Relaxed structures: In6Al2N7As

Shear strain was applied to In6Al2N7As between [001] and [010]. The strain is the decrease of the right angle between them, in hundredths of a radian. Indices refer to the conventional cell of the ordered crystal (Cm). Only the atoms relaxed in the strained cells.

In6Al2N7As (Cm), +1.12% shear strain between [001] and [010], relaxed in PBE:
16
Lattice="0.0198 3.5094 0 -6.1734 -0.0342 -0.0008 3.0697 -1.7378 11.7801" pbc="T T T"
In -2.056 -0.017 0.043
As -5.167 1.765 2.092
N -2.057 -0.011 2.323
In -1.196 1.736 3.269
In -3.92 0 3.383
N -1.069 1.745 5.518
N -4.098 -0.021 5.553
Al 1.045 1.759 6.006
Al -2.076 -0.015 6.067
N 1.041 1.767 7.877
N -2.098 -0.008 7.95
In -0.986 1.742 8.598
In 2.008 0.007 8.696
N -0.919 1.733 10.775
N 1.998 -0.004 10.906
In -2.048 -0.017 11.305

In6Al2N7As (Cm), +2.25% shear strain between [001] and [010], relaxed in PBE:
16
Lattice="0.0397 3.5094 0 -6.1734 -0.069 -0.0008 3.0598 -1.7204 11.7801" pbc="T T T"
In -2.015 3.474 0.043
As -5.158 1.779 2.093
N -2.057 -0.021 2.323
In -1.186 1.718 3.269
In -3.92 0.004 3.382
N -1.058 1.735 5.518
N -4.098 -0.043 5.552
Al 1.054 1.763 6.006
Al -2.076 -0.031 6.067
N 1.051 1.779 7.877
N -2.099 -0.016 7.95
In -0.976 1.728 8.598
In 2.008 0.013 8.696
N -0.909 1.711 10.775
N 1.999 -0.008 10.906
In -2.047 -0.037 11.306

In6Al2N7As (Cm), +3.38% shear strain between [001] and [010], relaxed in PBE:
16
Lattice="0.0596 3.5094 0 -6.1734 -0.1038 -0.0008 3.0498 -1.7031 11.7801" pbc="T T T"
In -1.995 3.456 0.042
As -5.15 1.788 2.092
N -2.057 -0.031 2.323
In -1.175 1.7 3.268
In -3.92 0.004 3.382
N -1.047 1.726 5.517
N -4.097 -0.064 5.551
Al 1.062 1.767 6.006
Al -2.078 -0.046 6.067
N 1.06 1.791 7.877
N -2.099 -0.024 7.95
In -0.967 1.715 8.598
In 2.008 0.02 8.697
N -0.898 1.69 10.775
N 2.001 -0.011 10.906
In -2.046 -0.054 11.308
